Computed properties of Mo4ZnSiC2 (P-6m2)

This crystal was modelled from Mo4ZnGaC2 (P-6m2) by replacing Ga by Si.

The DFT code relaxed the cell in r2SCAN, with the DFT code's soft PAW datasets, plane waves to 500 eV, Gaussian smearing of 0.1 eV. A copy was also relaxed with the hybrid HSE06.

Computing times, on virtual CPUs of a shared AMD EPYC server
Method | k-points | One run
r2SCAN | 15×15×3 | 58 s on 1 CPU
HSE06 | 12×12×3 | 66 s on 6 CPUs
One run is the wall time to compute the 8-atom cell from scratch, at fixed geometry with those k-points, plus any analysis of its bands, orbitals and charges, which differs between methods.

The formation energy's elemental references include diamond-cubic C. The resistivity is only the part that phonons cause in a perfect, ordered crystal, by the Boltzmann equation with harmonic phonons and no thermal expansion. In tests, half of 74 compounds measured 1.1 to 2 times r2SCAN's value, or 1.2 to 2.1 times PBEsol's, in part from their defects. A quarter measured more, carbides often several times as much, and a few about a third less than was computed. With a mean free path under about 3 nm a real metal's resistivity begins to saturate. That is left out, and may be why PBEsol puts titanium's and vanadium's about 25% high. Vanadium's is 60% high in r2SCAN, which makes its coupling too strong. The mean over directions is the inverse of the mean conductivity, and is near a polycrystal's value. HSE06 tends to make a metal's bands too wide and its moments too large, so a GGA is often nearer to measurement.

The crystal is hexagonal, P-6m2 (No. 187), with a = 3.071 Å, c = 12.729 Å. Its sites are C 2h (1/3, 2/3, 0.2567); Zn 1e (2/3, 1/3, 0); Si 1b (0, 0, 1/2); Mo 2i (2/3, 1/3, 0.3533), 2g (0, 0, 0.1706).

Method | Formation energy (eV/atom) | Volume per atom (Å³) | Resistivity from phonons at 300 K (mean over directions), in μΩ cm
r2SCAN | −0.102 | 13.00 | 58.3
HSE06 | −0.096 | 12.86 | n/a

It has no band gap in r2SCAN, and the states at the Fermi level are mainly Mo d. It has none in HSE06 either. PBEsol in a DFT program disagrees on the resistivity from phonons at 300 K (mean over directions), giving 40.0 μΩ cm.

At 0 K, r2SCAN finds no imaginary vibration in a supercell of 400 atoms, though the machine-learned potential PET-MAD-S 1.6 finds a vibration that is very soft or unstable.